Relaxed structures: WMoAl10

In WMoAl10, one Al atom in 30 (site 5 of 5) was replaced by Si, Ga or Sn. All runs used one cell of 36 atoms, in which the atoms and the lattice relaxed.

Si substituting for Al (site 5 of 5) in WMoAl10 (P312), 1 in 30, relaxed in PBE (GPAW):
{"group": "R32", "cell": {"a": 8.505, "c": 26.588}, "sites": [["Al", "6c", 0, 0, 0.3331], ["Al", "9d", 0, 0.6642, 0], ["Al", "9e", 0, 0.3336, 0.5], ["Al", "9e", 0, 0.6676, 0.5], ["Al", "18f", 0.1055, 0.2204, 0.4163], ["Al", "18f", 0.1077, 0.2206, 0.7499], ["Al", "18f", 0.108, 0.2186, 0.0828], ["Mo", "9d", 0, 0.3266, 0], ["Si", "3a", 0, 0, 0], ["W", "3b", 0, 0, 0.5], ["W", "6c", 0, 0, 0.1663]]}

Ga substituting for Al (site 5 of 5) in WMoAl10 (P312), 1 in 30, relaxed in PBE (GPAW):
{"group": "R32", "cell": {"a": 8.523, "c": 26.627}, "sites": [["Al", "6c", 0, 0, 0.1667], ["Al", "9d", 0, 0.3333, 0], ["Al", "9d", 0, 0.6666, 0], ["Al", "9e", 0, 0.6656, 0.5], ["Al", "18f", 0.1076, 0.2207, 0.2498], ["Al", "18f", 0.1078, 0.2205, 0.9165], ["Al", "18f", 0.1082, 0.2207, 0.5832], ["Ga", "3b", 0, 0, 0.5], ["Mo", "9e", 0, 0.3343, 0.5], ["W", "3a", 0, 0, 0], ["W", "6c", 0, 0, 0.3334]]}

Sn substituting for Al (site 5 of 5) in WMoAl10 (P312), 1 in 30, relaxed in PBE (GPAW):
{"group": "R32", "cell": {"a": 8.561, "c": 26.744}, "sites": [["Al", "6c", 0, 0, 0.3334], ["Al", "9d", 0, 0.6586, 0], ["Al", "9e", 0, 0.3339, 0.5], ["Al", "9e", 0, 0.6658, 0.5], ["Al", "18f", 0.1065, 0.22, 0.7497], ["Al", "18f", 0.1066, 0.2199, 0.4167], ["Al", "18f", 0.1078, 0.551, 0.7518], ["Mo", "9d", 0, 0.3357, 0], ["Sn", "3a", 0, 0, 0], ["W", "3b", 0, 0, 0.5], ["W", "6c", 0, 0, 0.1669]]}
